Computed properties of Sc3TaO7 (Cmmm)

Sc3TaO7 was modelled from La3TaO7 (Cmmm) by replacing La by Y, then replacing Y by Sc.

Method
The geometry is from PBE (VASP, 520 eV cutoff) under symmetry constraints. Single-point runs followed with mBJ (VASP). Values from the machine-learned potential MACE-MPA-0+D3(BJ) follow a separate relaxation.

Computing times, on virtual CPUs of a shared server
Method | k-points | One run
PBE (VASP) | 5×5×7 | 3.6 min on 1 CPU
mBJ (VASP) | 5×5×7 | 5.5 min on 2 CPUs
MACE-MPA-0+D3(BJ) | n/a | under 1 s on 1 CPU
One run is the wall time to compute the 11-atom cell from scratch, at fixed geometry with those k-points, plus any analysis of its bands, orbitals and charges, which differs between methods.

A machine-learned potential finds that this structure, once disturbed, distorts and gains at least 112 meV per atom.

Structure
data_Sc3TaO7
_symmetry_space_group_name_H-M 'Cmmm'
_symmetry_Int_Tables_number 65
_cell_length_a 7.008
_cell_length_b 10.12
_cell_length_c 3.742
_cell_angle_alpha 90
_cell_angle_beta 90
_cell_angle_gamma 90
loop_
_atom_site_label
_atom_site_fract_x
_atom_site_fract_y
_atom_site_fract_z
O1 0 0.5 0.5
O2 0.2874 0.1308 0
O3 0 0.1377 0.5
Sc1 0 0 0
Sc2 0.25 0.25 0.5
Ta1 0 0.5 0

Ta has 6 O at 1.87 to 1.99 Å.

Properties
Property | PBE | mBJ | MACE-MPA-0+D3(BJ)
Band gap (eV) | 2.69 | 4.15 | n/a
Formation energy (eV/atom) | −3.168 | n/a | −3.376
Volume per atom (Å³) | 12.06 | n/a | 11.83
Bulk modulus (GPa) | n/a | n/a | 179
Harmonic-mean hole mass (m_e) | 0.71 | 0.87 | n/a

In PBE the gap is direct; the valence edge is mainly O p; the conduction edge is mainly Sc d.

Stability
At 0 K, MACE-MPA-0+D3(BJ) finds it unstable, with imaginary vibration at the zone centre (down to 261i cm⁻¹).